Relaxed structures: Nb3Os

A uniaxial stress strained Nb3Os along [001]. Positive strain is tensile. The atoms and the rest of the lattice relaxed, so that the only stress is the imposed one.

Nb3Os (Pm-3n), -1% uniaxial strain along [001], relaxed in PBE (VASP):
{"group": "P4_2/mmc", "cell": {"a": 5.17, "c": 5.106}, "sites": [["Nb", "2e", 0, 0, 0.25], ["Nb", "4k", 0.2499, 0.5, 0.5], ["Os", "2c", 0, 0.5, 0]]}

Nb3Os (Pm-3n), +1% uniaxial strain along [001], relaxed in PBE (VASP):
{"group": "P4_2/mmc", "cell": {"a": 5.146, "c": 5.209}, "sites": [["Nb", "2e", 0, 0, 0.25], ["Nb", "4k", 0.2501, 0.5, 0.5], ["Os", "2c", 0, 0.5, 0]]}

Nb3Os (Pm-3n), +2% uniaxial strain along [001], relaxed in PBE (VASP):
{"group": "P4_2/mmc", "cell": {"a": 5.135, "c": 5.261}, "sites": [["Nb", "2e", 0, 0, 0.25], ["Nb", "4k", 0.2502, 0.5, 0.5], ["Os", "2c", 0, 0.5, 0]]}

Nb3Os (Pm-3n), +2% uniaxial strain along [001], other dimensions held, relaxed in PBE (VASP):
{"group": "P4_2/mmc", "cell": {"a": 5.157, "c": 5.261}, "sites": [["Nb", "2e", 0, 0, 0.25], ["Nb", "4k", 0.2501, 0.5, 0.5], ["Os", "2c", 0, 0.5, 0]]}
